Relaxed structures: Zr2Fe2AsI

Shear strain was applied to Zr2Fe2AsI between [1-100] and [0001]. The strain is the decrease of the right angle between them, in hundredths of a radian. Indices refer to the conventional cell of the ordered crystal (R3m). On the cubic axes of the simpler crystal in which As and I aren't told apart, [0001] is of the type <111> and [1-100] is of the type <211>. Only the atoms relaxed in the strained cells.

Zr2Fe2AsI (R3m), +1.2% shear strain between [1-100] and [0001], relaxed in PBE (GPAW):
{"group": "Cm", "cell": {"a": 7.311, "b": 4.221, "c": 7.337, "beta": 108.71}, "sites": [["As", "2a", 0.4998, 0.5, 0.9992], ["Fe", "2a", 0.1239, 0, 0.3713], ["Fe", "2a", 0.1259, 0.5, 0.8786], ["I", "2a", 0.4999, 0, 0.5009], ["Zr", "2a", 0.2434, 0.5, 0.229], ["Zr", "2a", 0.2571, 0, 0.771]]}

Zr2Fe2AsI (R3m), +2.4% shear strain between [1-100] and [0001], relaxed in PBE (GPAW):
{"group": "Cm", "cell": {"a": 7.312, "b": 4.221, "c": 7.31, "beta": 108.1}, "sites": [["As", "2a", 0.4998, 0.5, 0.9992], ["Fe", "2a", 0.124, 0, 0.3713], ["Fe", "2a", 0.1256, 0.5, 0.8786], ["I", "2a", 0.4996, 0, 0.5009], ["Zr", "2a", 0.2438, 0.5, 0.229], ["Zr", "2a", 0.2572, 0, 0.771]]}

Zr2Fe2AsI (R3m), +3.6% shear strain between [1-100] and [0001], relaxed in PBE (GPAW):
{"group": "Cm", "cell": {"a": 7.312, "b": 4.221, "c": 7.283, "beta": 107.48}, "sites": [["As", "2a", 0.4999, 0.5, 0.9992], ["Fe", "2a", 0.1241, 0, 0.3713], ["Fe", "2a", 0.1252, 0.5, 0.8787], ["I", "2a", 0.4993, 0, 0.5008], ["Zr", "2a", 0.2441, 0.5, 0.229], ["Zr", "2a", 0.2573, 0, 0.7711]]}
